Relaxed structures: Si7C

A uniaxial stress strained Si7C along [100]. Positive strain is tensile. The atoms and the rest of the lattice relaxed, so that the only stress is the imposed one.

Si7C (Pmm2), relaxed in WC (GPAW):
{"group": "Pmm2", "cell": {"a": 3.624, "b": 7.352, "c": 5.162}, "sites": [["C", "1a", 0, 0, 0.2559], ["Si", "1b", 0, 0.5, 0.2521], ["Si", "1c", 0.5, 0, 0.0654], ["Si", "1d", 0.5, 0.5, 0.9726], ["Si", "2g", 0, 0.2131, 0.4744], ["Si", "2h", 0.5, 0.2278, 0.7526]]}

Si7C (Pmm2), relaxed in vdW-DF2 (VASP):
{"group": "Pmm2", "cell": {"a": 3.725, "b": 7.485, "c": 5.265}, "sites": [["C", "1a", 0, 0, 0.2624], ["Si", "1b", 0, 0.5, 0.2468], ["Si", "1c", 0.5, 0, 0.0555], ["Si", "1d", 0.5, 0.5, 0.9776], ["Si", "2g", 0, 0.2155, 0.4786], ["Si", "2h", 0.5, 0.2319, 0.7503]]}

Si7C (Pmm2), relaxed in LAK (VASP):
{"group": "Pmm2", "cell": {"a": 3.661, "b": 7.378, "c": 5.198}, "sites": [["C", "1a", 0, 0, 0.2594], ["Si", "1b", 0, 0.5, 0.2485], ["Si", "1c", 0.5, 0, 0.0574], ["Si", "1d", 0.5, 0.5, 0.9778], ["Si", "2g", 0, 0.2152, 0.4774], ["Si", "2h", 0.5, 0.2313, 0.751]]}

Si7C (Pmm2), relaxed in HSE03 (VASP):
{"group": "Pmm2", "cell": {"a": 3.622, "b": 7.342, "c": 5.167}, "sites": [["C", "1a", 0, 0, 0.257], ["Si", "1b", 0, 0.5, 0.251], ["Si", "1c", 0.5, 0, 0.063], ["Si", "1d", 0.5, 0.5, 0.9742], ["Si", "2g", 0, 0.2133, 0.4752], ["Si", "2h", 0.5, 0.2289, 0.7522]]}

Si7C (Pmm2), -0.8% uniaxial strain along [100], relaxed in r2SCAN (VASP):
{"group": "Pmm2", "cell": {"a": 3.606, "b": 7.358, "c": 5.179}, "sites": [["C", "1a", 0, 0, 0.2574], ["Si", "1b", 0, 0.5, 0.2515], ["Si", "1c", 0.5, 0, 0.0615], ["Si", "1d", 0.5, 0.5, 0.9742], ["Si", "2g", 0, 0.2139, 0.4751], ["Si", "2h", 0.5, 0.2294, 0.7526]]}

Si7C (Pmm2), -0.8% uniaxial strain along [100], relaxed in PBEsol (Quantum ESPRESSO):
{"group": "Pmm2", "cell": {"a": 3.587, "b": 7.346, "c": 5.169}, "sites": [["C", "1a", 0, 0, 0.2557], ["Si", "1b", 0, 0.5, 0.253], ["Si", "1c", 0.5, 0, 0.066], ["Si", "1d", 0.5, 0.5, 0.9713], ["Si", "2g", 0, 0.2129, 0.4735], ["Si", "2h", 0.5, 0.2273, 0.7535]]}

Si7C (Pmm2), -0.8% uniaxial strain along [100], relaxed in WC (GPAW):
{"group": "Pmm2", "cell": {"a": 3.594, "b": 7.357, "c": 5.175}, "sites": [["C", "1a", 0, 0, 0.2559], ["Si", "1b", 0, 0.5, 0.2529], ["Si", "1c", 0.5, 0, 0.0652], ["Si", "1d", 0.5, 0.5, 0.9717], ["Si", "2g", 0, 0.2131, 0.4738], ["Si", "2h", 0.5, 0.2277, 0.7533]]}

Si7C (Pmm2), -0.8% uniaxial strain along [100], relaxed in vdW-DF2 (VASP):
{"group": "Pmm2", "cell": {"a": 3.695, "b": 7.487, "c": 5.277}, "sites": [["C", "1a", 0, 0, 0.262], ["Si", "1b", 0, 0.5, 0.2472], ["Si", "1c", 0.5, 0, 0.0556], ["Si", "1d", 0.5, 0.5, 0.9769], ["Si", "2g", 0, 0.2156, 0.4782], ["Si", "2h", 0.5, 0.2318, 0.7509]]}

Si7C (Pmm2), -0.8% uniaxial strain along [100], relaxed in LAK (VASP):
{"group": "Pmm2", "cell": {"a": 3.631, "b": 7.38, "c": 5.21}, "sites": [["C", "1a", 0, 0, 0.2593], ["Si", "1b", 0, 0.5, 0.2491], ["Si", "1c", 0.5, 0, 0.0576], ["Si", "1d", 0.5, 0.5, 0.977], ["Si", "2g", 0, 0.2153, 0.4769], ["Si", "2h", 0.5, 0.2311, 0.7516]]}

Si7C (Pmm2), -0.8% uniaxial strain along [100], relaxed in HSE03 (VASP):
{"group": "Pmm2", "cell": {"a": 3.592, "b": 7.345, "c": 5.18}, "sites": [["C", "1a", 0, 0, 0.257], ["Si", "1b", 0, 0.5, 0.2516], ["Si", "1c", 0.5, 0, 0.0629], ["Si", "1d", 0.5, 0.5, 0.9734], ["Si", "2g", 0, 0.2134, 0.4747], ["Si", "2h", 0.5, 0.2288, 0.7529]]}

Si7C (Pmm2), -0.8% uniaxial strain along [100], relaxed in HSE06 (VASP):
{"group": "Pmm2", "cell": {"a": 3.604, "b": 7.337, "c": 5.17}, "sites": [["C", "1a", 0, 0, 0.2569], ["Si", "1b", 0, 0.5, 0.2514], ["Si", "1c", 0.5, 0, 0.0629], ["Si", "1d", 0.5, 0.5, 0.9739], ["Si", "2g", 0, 0.2134, 0.4749], ["Si", "2h", 0.5, 0.2288, 0.7525]]}

Si7C (Pmm2), -1.6% uniaxial strain along [100], relaxed in r2SCAN (VASP):
{"group": "Pmm2", "cell": {"a": 3.577, "b": 7.362, "c": 5.191}, "sites": [["C", "1a", 0, 0, 0.2574], ["Si", "1b", 0, 0.5, 0.2521], ["Si", "1c", 0.5, 0, 0.0614], ["Si", "1d", 0.5, 0.5, 0.9734], ["Si", "2g", 0, 0.2139, 0.4745], ["Si", "2h", 0.5, 0.2293, 0.7533]]}

Si7C (Pmm2), -1.6% uniaxial strain along [100], relaxed in PBEsol (Quantum ESPRESSO):
{"group": "Pmm2", "cell": {"a": 3.558, "b": 7.364, "c": 5.177}, "sites": [["C", "1a", 0, 0, 0.2558], ["Si", "1b", 0, 0.5, 0.2545], ["Si", "1c", 0.5, 0, 0.0653], ["Si", "1d", 0.5, 0.5, 0.9704], ["Si", "2g", 0, 0.2129, 0.4725], ["Si", "2h", 0.5, 0.2275, 0.7545]]}

Si7C (Pmm2), -1.6% uniaxial strain along [100], relaxed in WC (GPAW):
{"group": "Pmm2", "cell": {"a": 3.565, "b": 7.373, "c": 5.184}, "sites": [["C", "1a", 0, 0, 0.2559], ["Si", "1b", 0, 0.5, 0.2543], ["Si", "1c", 0.5, 0, 0.0647], ["Si", "1d", 0.5, 0.5, 0.9707], ["Si", "2g", 0, 0.2131, 0.4728], ["Si", "2h", 0.5, 0.2277, 0.7543]]}

Si7C (Pmm2), -1.6% uniaxial strain along [100], relaxed in vdW-DF2 (VASP):
{"group": "Pmm2", "cell": {"a": 3.665, "b": 7.486, "c": 5.289}, "sites": [["C", "1a", 0, 0, 0.2616], ["Si", "1b", 0, 0.5, 0.2476], ["Si", "1c", 0.5, 0, 0.0559], ["Si", "1d", 0.5, 0.5, 0.9762], ["Si", "2g", 0, 0.2156, 0.4778], ["Si", "2h", 0.5, 0.2315, 0.7515]]}

Si7C (Pmm2), -1.6% uniaxial strain along [100], relaxed in LAK (VASP):
{"group": "Pmm2", "cell": {"a": 3.601, "b": 7.379, "c": 5.222}, "sites": [["C", "1a", 0, 0, 0.259], ["Si", "1b", 0, 0.5, 0.2495], ["Si", "1c", 0.5, 0, 0.0578], ["Si", "1d", 0.5, 0.5, 0.9763], ["Si", "2g", 0, 0.2152, 0.4765], ["Si", "2h", 0.5, 0.2309, 0.7522]]}

Si7C (Pmm2), -1.6% uniaxial strain along [100], relaxed in HSE03 (VASP):
{"group": "Pmm2", "cell": {"a": 3.563, "b": 7.354, "c": 5.19}, "sites": [["C", "1a", 0, 0, 0.257], ["Si", "1b", 0, 0.5, 0.2525], ["Si", "1c", 0.5, 0, 0.0627], ["Si", "1d", 0.5, 0.5, 0.9726], ["Si", "2g", 0, 0.2134, 0.474], ["Si", "2h", 0.5, 0.2287, 0.7537]]}

Si7C (Pmm2), -1.6% uniaxial strain along [100], relaxed in HSE06 (VASP):
{"group": "Pmm2", "cell": {"a": 3.575, "b": 7.344, "c": 5.181}, "sites": [["C", "1a", 0, 0, 0.2569], ["Si", "1b", 0, 0.5, 0.2522], ["Si", "1c", 0.5, 0, 0.0628], ["Si", "1d", 0.5, 0.5, 0.973], ["Si", "2g", 0, 0.2134, 0.4743], ["Si", "2h", 0.5, 0.2287, 0.7533]]}

Si7C (Pmm2), -2.4% uniaxial strain along [100], relaxed in r2SCAN (VASP):
{"group": "Pmm2", "cell": {"a": 3.548, "b": 7.371, "c": 5.2}, "sites": [["C", "1a", 0, 0, 0.2573], ["Si", "1b", 0, 0.5, 0.2532], ["Si", "1c", 0.5, 0, 0.0613], ["Si", "1d", 0.5, 0.5, 0.9723], ["Si", "2g", 0, 0.2139, 0.4737], ["Si", "2h", 0.5, 0.2292, 0.7542]]}

Si7C (Pmm2), -2.4% uniaxial strain along [100], relaxed in PBEsol (Quantum ESPRESSO):
{"group": "Pmm2", "cell": {"a": 3.529, "b": 7.369, "c": 5.189}, "sites": [["C", "1a", 0, 0, 0.2559], ["Si", "1b", 0, 0.5, 0.2553], ["Si", "1c", 0.5, 0, 0.0653], ["Si", "1d", 0.5, 0.5, 0.9694], ["Si", "2g", 0, 0.2129, 0.4718], ["Si", "2h", 0.5, 0.2273, 0.7552]]}

Si7C (Pmm2), -2.4% uniaxial strain along [100], relaxed in WC (GPAW):
{"group": "Pmm2", "cell": {"a": 3.536, "b": 7.38, "c": 5.195}, "sites": [["C", "1a", 0, 0, 0.256], ["Si", "1b", 0, 0.5, 0.2551], ["Si", "1c", 0.5, 0, 0.0645], ["Si", "1d", 0.5, 0.5, 0.9699], ["Si", "2g", 0, 0.2131, 0.4722], ["Si", "2h", 0.5, 0.2276, 0.7551]]}

Si7C (Pmm2), -2.4% uniaxial strain along [100], relaxed in vdW-DF2 (VASP):
{"group": "Pmm2", "cell": {"a": 3.635, "b": 7.492, "c": 5.298}, "sites": [["C", "1a", 0, 0, 0.2611], ["Si", "1b", 0, 0.5, 0.2486], ["Si", "1c", 0.5, 0, 0.0561], ["Si", "1d", 0.5, 0.5, 0.9753], ["Si", "2g", 0, 0.2155, 0.4771], ["Si", "2h", 0.5, 0.2314, 0.7523]]}

Si7C (Pmm2), -2.4% uniaxial strain along [100], relaxed in LAK (VASP):
{"group": "Pmm2", "cell": {"a": 3.572, "b": 7.384, "c": 5.231}, "sites": [["C", "1a", 0, 0, 0.2588], ["Si", "1b", 0, 0.5, 0.2504], ["Si", "1c", 0.5, 0, 0.0579], ["Si", "1d", 0.5, 0.5, 0.9754], ["Si", "2g", 0, 0.2152, 0.4758], ["Si", "2h", 0.5, 0.2308, 0.7529]]}

Si7C (Pmm2), -2.4% uniaxial strain along [100], relaxed in HSE03 (VASP):
{"group": "Pmm2", "cell": {"a": 3.534, "b": 7.361, "c": 5.197}, "sites": [["C", "1a", 0, 0, 0.2569], ["Si", "1b", 0, 0.5, 0.253], ["Si", "1c", 0.5, 0, 0.0625], ["Si", "1d", 0.5, 0.5, 0.9716], ["Si", "2g", 0, 0.2133, 0.4737], ["Si", "2h", 0.5, 0.2285, 0.7543]]}

Si7C (Pmm2), -2.4% uniaxial strain along [100], relaxed in HSE06 (VASP):
{"group": "Pmm2", "cell": {"a": 3.546, "b": 7.35, "c": 5.192}, "sites": [["C", "1a", 0, 0, 0.2569], ["Si", "1b", 0, 0.5, 0.2528], ["Si", "1c", 0.5, 0, 0.0627], ["Si", "1d", 0.5, 0.5, 0.9722], ["Si", "2g", 0, 0.2134, 0.4737], ["Si", "2h", 0.5, 0.2286, 0.754]]}

Si7C (Pmm2), -2.4% uniaxial strain along [100], other dimensions held, relaxed in r2SCAN (VASP):
{"group": "Pmm2", "cell": {"a": 3.548, "b": 7.352, "c": 5.17}, "sites": [["C", "1a", 0, 0, 0.2569], ["Si", "1b", 0, 0.5, 0.2535], ["Si", "1c", 0.5, 0, 0.0617], ["Si", "1d", 0.5, 0.5, 0.9724], ["Si", "2g", 0, 0.2139, 0.4736], ["Si", "2h", 0.5, 0.2291, 0.7541]]}

Si7C (Pmm2), -2.4% uniaxial strain along [100], other dimensions held, relaxed in PBEsol (Quantum ESPRESSO):
{"group": "Pmm2", "cell": {"a": 3.529, "b": 7.342, "c": 5.156}, "sites": [["C", "1a", 0, 0, 0.2552], ["Si", "1b", 0, 0.5, 0.2557], ["Si", "1c", 0.5, 0, 0.066], ["Si", "1d", 0.5, 0.5, 0.9694], ["Si", "2g", 0, 0.2129, 0.4717], ["Si", "2h", 0.5, 0.2271, 0.7551]]}

Si7C (Pmm2), -2.4% uniaxial strain along [100], other dimensions held, relaxed in WC (GPAW):
{"group": "Pmm2", "cell": {"a": 3.536, "b": 7.352, "c": 5.162}, "sites": [["C", "1a", 0, 0, 0.2554], ["Si", "1b", 0, 0.5, 0.2555], ["Si", "1c", 0.5, 0, 0.0652], ["Si", "1d", 0.5, 0.5, 0.9699], ["Si", "2g", 0, 0.2131, 0.4721], ["Si", "2h", 0.5, 0.2274, 0.755]]}

Si7C (Pmm2), -2.4% uniaxial strain along [100], other dimensions held, relaxed in vdW-DF2 (VASP):
{"group": "Pmm2", "cell": {"a": 3.635, "b": 7.486, "c": 5.266}, "sites": [["C", "1a", 0, 0, 0.2608], ["Si", "1b", 0, 0.5, 0.249], ["Si", "1c", 0.5, 0, 0.0563], ["Si", "1d", 0.5, 0.5, 0.9753], ["Si", "2g", 0, 0.2154, 0.477], ["Si", "2h", 0.5, 0.2314, 0.7523]]}

Si7C (Pmm2), -2.4% uniaxial strain along [100], other dimensions held, relaxed in LAK (VASP):
{"group": "Pmm2", "cell": {"a": 3.572, "b": 7.378, "c": 5.199}, "sites": [["C", "1a", 0, 0, 0.2583], ["Si", "1b", 0, 0.5, 0.251], ["Si", "1c", 0.5, 0, 0.0582], ["Si", "1d", 0.5, 0.5, 0.9753], ["Si", "2g", 0, 0.2151, 0.4756], ["Si", "2h", 0.5, 0.2307, 0.753]]}

Si7C (Pmm2), -2.4% uniaxial strain along [100], other dimensions held, relaxed in HSE03 (VASP):
{"group": "Pmm2", "cell": {"a": 3.534, "b": 7.342, "c": 5.167}, "sites": [["C", "1a", 0, 0, 0.2564], ["Si", "1b", 0, 0.5, 0.2535], ["Si", "1c", 0.5, 0, 0.0629], ["Si", "1d", 0.5, 0.5, 0.9716], ["Si", "2g", 0, 0.2133, 0.4735], ["Si", "2h", 0.5, 0.2285, 0.7543]]}

Si7C (Pmm2), -2.4% uniaxial strain along [100], other dimensions held, relaxed in HSE06 (VASP):
{"group": "Pmm2", "cell": {"a": 3.546, "b": 7.33, "c": 5.169}, "sites": [["C", "1a", 0, 0, 0.2565], ["Si", "1b", 0, 0.5, 0.2531], ["Si", "1c", 0.5, 0, 0.063], ["Si", "1d", 0.5, 0.5, 0.9723], ["Si", "2g", 0, 0.2134, 0.4737], ["Si", "2h", 0.5, 0.2285, 0.7539]]}
